Computed properties of AsS3F (Pc)

AsS3F was modelled from PS3F (Pc) by replacing P by As.

How was it computed?
Structure relaxed by HSE06+D3 in the program VASP. Relaxed separately: r2SCAN+D3(BJ) (VASP) and the machine-learned potential PET-MAD-S 1.6+D3(BJ).

Computing times, on virtual CPUs of a shared Intel Xeon server
Method | k-points | One run
HSE06+D3 (VASP) | 3×3×3 | not given
r2SCAN+D3(BJ) (VASP) | 5×4×5 | not given
GLLB-SC (GPAW) | 5×4×5 | 5.9 min on 2 CPUs
r2SCANh (VASP) | 3×2×3 | not given
PET-MAD-S 1.6+D3(BJ) | n/a | under 1 s on 1 CPU
One run is the wall time to compute the 10-atom cell from scratch, at fixed geometry with those k-points, plus any analysis of its bands, orbitals and charges, which differs between methods. Semilocal runs correct the energies, forces and stresses of HSE06+D3 (VASP) for a coarse k-mesh, and a single run's time leaves them out.

The formation energy's elemental references include the S8 molecule. HSE06+D3 (VASP): In tests on layered crystals, this functional mostly had a layer's own lattice within 1%, but put the layers 2 to 3% too far apart. The HSE06+D3 k-mesh is coarse, which can put its gap about 0.05 eV off.

What does the calculation predict?
Property | Method and value
Band gap (eV) | HSE06+D3 gives 2.62, r2SCAN+D3(BJ) gives 1.55
Formation energy (eV/atom) | r2SCAN+D3(BJ) gives −0.501, PET-MAD-S 1.6+D3(BJ) gives −0.503
Volume per atom (Å³) | HSE06+D3 gives 25.40, r2SCAN+D3(BJ) gives 23.30, PET-MAD-S 1.6+D3(BJ) gives 23.81
Bulk modulus (GPa) | PET-MAD-S 1.6+D3(BJ) gives 10

In HSE06+D3 the gap is nearly direct. Rev-vdW-DF2 in the program Quantum ESPRESSO disagrees on the band gap, giving 0.62 eV.

What is known of its stability?
At 0 K, PET-MAD-S 1.6+D3(BJ) finds no imaginary vibration in a supercell of 80 atoms.

Where are the atoms?
The crystal is monoclinic (Pc). Its primitive cell in extended XYZ format, in Å:
10
Lattice="0 -4.4438 5.1054 6.5765 0 0 0 7.5193 0.0527" pbc="T T T"
F 1.629 2.077 3.833
F 4.948 -1.682 3.807
As 1.177 0.006 0.024
As 5.399 3.766 0.051
S 1.029 3.259 0.289
S 5.548 7.019 0.315
S 1.395 -2.524 3.952
S 5.182 1.236 3.978
S 2.316 -0.258 1.673
S 4.26 3.502 1.699